Relaxed structures: HfZrS4

One point defect at a time was put into HfZrS4: S vacancy (next to 3 Hf); Zr vacancy; Hf interstitial. The perfect cell has 24 atoms. Its lattice was held, and the atoms relaxed.

A neutral S vacancy (next to 3 Hf) in HfZrS4 (P-3m1), 24-atom cell, spin-polarized, relaxed in PBE+D3(BJ) (VASP):
{"group": "P3m1", "cell": {"a": 7.233, "c": 11.47}, "sites": [["Hf", "1c", "2/3", "1/3", 0.4979], ["Hf", "3d", 0.1714, 0.3427, 0.502], ["S", "1a", 0, 0, 0.8712], ["S", "1b", "1/3", "2/3", 0.1278], ["S", "1b", "1/3", "2/3", 0.6299], ["S", "3d", 0.0035, 0.5017, 0.3725], ["S", "3d", 0.3302, 0.1651, 0.6226], ["S", "3d", 0.331, 0.1655, 0.1297], ["S", "3d", 0.5011, 0.0021, 0.8722], ["Zr", "1c", "2/3", "1/3", 0.0032], ["Zr", "3d", 0.1667, 0.3334, 0.9996]]}

A neutral Zr vacancy in HfZrS4 (P-3m1), 24-atom cell, spin-polarized, relaxed in PBE+D3(BJ) (VASP):
{"group": "P-3m1", "cell": {"a": 7.233, "c": 11.47}, "sites": [["Hf", "1b", 0, 0, 0.5], ["Hf", "3f", 0, 0.5, 0.5], ["S", "2d", "1/3", "2/3", 0.3729], ["S", "2d", "1/3", "2/3", 0.8696], ["S", "6i", 0.1663, 0.3326, 0.122], ["S", "6i", 0.1668, 0.3335, 0.626], ["Zr", "3e", 0, 0.5, 0]]}

A neutral Hf interstitial in HfZrS4 (P-3m1), 24-atom cell, relaxed in PBE+D3(BJ) (VASP):
{"group": "P3m1", "cell": {"a": 7.233, "c": 11.47}, "sites": [["Hf", "1c", "2/3", "1/3", 0.2499], ["Hf", "1c", "2/3", "1/3", 0.5142], ["Hf", "3d", 0.1629, 0.3258, 0.5067], ["S", "1a", 0, 0, 0.3757], ["S", "1a", 0, 0, 0.8711], ["S", "1b", "1/3", "2/3", 0.1263], ["S", "1b", "1/3", "2/3", 0.6255], ["S", "3d", 0.0025, 0.5012, 0.3759], ["S", "3d", 0.0037, 0.5018, 0.8631], ["S", "3d", 0.3301, 0.165, 0.6342], ["S", "3d", 0.3311, 0.1656, 0.1276], ["Zr", "1c", "2/3", "1/3", 0.9863], ["Zr", "3d", 0.1703, 0.3406, 0.9931]]}
